Relaxed structures: TaNbP2

The amount of Ti in TaNbP2 was varied, by putting it in place of one Ta atom (site 2 of 2) in cells of 24 and 16 atoms. In each cell the atoms and the lattice relaxed.

Ti substituting for Ta (site 2 of 2) in TaNbP2 (Cm), 16.7% Ti, relaxed in r2SCAN (VASP):
24
Lattice="-1.8607 -3.3244 6.3853 4.0939 1.6652 6.3944 -5.9552 4.9902 -0.0058" pbc="T T T"
Nb -3.216 3.327 0.794
P -4.589 4.993 2.14
P -1.841 0.003 2.928
P -1.842 3.325 2.928
Ti 1.815 1.665 3.999
Ta -4.133 3.33 3.992
Nb -1.379 -1.655 4.788
Nb -1.382 1.665 4.792
P 0.456 0.004 5.316
P -5.515 1.665 5.317
P 0.458 3.327 5.318
P -2.767 0.001 6.121
P 3.166 1.663 6.12
P -2.769 3.331 6.122
Nb 0.879 1.664 7.191
Nb -5.077 3.33 7.177
Ta -2.319 -1.664 7.979
Ta -2.321 1.669 7.991
Ta -2.325 4.994 7.988
P -0.5 0 8.534
P -0.499 3.331 8.522
P -3.728 3.331 9.31
Ta -0.04 1.666 10.386
Nb -3.241 1.659 11.178

Ti substituting for Ta (site 2 of 2) in TaNbP2 (Cm), 16.7% Ti, relaxed in PBEsol (GPAW):
24
Lattice="-1.8542 -3.3106 6.3669 4.0204 1.6573 6.3582 -5.8747 4.9679 0.0108" pbc="T T T"
Nb -3.176 3.312 0.8
P -4.521 4.975 2.147
P -1.821 0.004 2.925
P -1.82 3.308 2.925
Ti 1.775 1.657 3.978
Ta -4.092 3.311 3.987
Nb -1.379 -1.648 4.772
Nb -1.384 1.657 4.778
P 0.437 0.008 5.295
P -5.459 1.657 5.319
P 0.44 3.306 5.3
P -2.744 0 6.105
P 3.105 1.655 6.08
P -2.746 3.317 6.106
Nb 0.845 1.654 7.162
Nb -5.03 3.316 7.163
Ta -2.314 -1.659 7.952
Ta -2.317 1.659 7.965
Ta -2.321 4.974 7.962
P -0.509 -0.005 8.507
P -0.509 3.315 8.487
P -3.706 3.315 9.29
Ta -0.076 1.659 10.346
Nb -3.234 1.65 11.141

Ti substituting for Ta (site 2 of 2) in TaNbP2 (Cm), 25% Ti, relaxed in r2SCAN (VASP):
16
Lattice="-5.9418 1.6631 0.0016 0.0005 6.6541 -0.0001 1.8664 -3.3268 -6.3946" pbc="T T T"
Nb -1.342 0 -5.603
Nb -1.345 3.327 -5.591
Ta -4.54 0 -4.794
Ta -4.538 3.327 -4.792
P -2.717 1.658 -4.245
P -2.717 4.995 -4.249
P 0.004 -0.003 -3.468
P 0.027 3.33 -3.456
Ti -2.266 -0.001 -2.395
Ta -2.266 3.327 -2.395
Nb -5.458 3.333 -1.592
Nb -5.461 6.648 -1.594
P -3.632 1.658 -1.074
P -3.626 4.996 -1.075
P -0.902 3.328 -0.269
P -0.926 6.654 -0.27

Ti substituting for Ta (site 2 of 2) in TaNbP2 (Cm), 25% Ti, relaxed in PBEsol (GPAW):
16
Lattice="-5.8791 1.6545 0.0107 0.0005 6.6199 -0.0001 1.8565 -3.3097 -6.3611" pbc="T T T"
Nb -1.32 0 -5.572
Nb -1.325 3.309 -5.555
Ta 1.39 -1.655 -4.772
Ta -4.484 3.309 -4.759
P -2.673 1.644 -4.215
P -2.673 4.975 -4.219
P 0.008 -0.002 -3.443
P 0.035 3.311 -3.435
Ti -2.242 -0.001 -2.379
Ta -2.242 3.31 -2.379
Nb -5.401 3.314 -1.575
Nb -5.406 6.616 -1.578
P -3.59 1.645 -1.06
P -3.585 4.975 -1.061
P -0.889 3.311 -0.266
P -0.917 6.62 -0.273
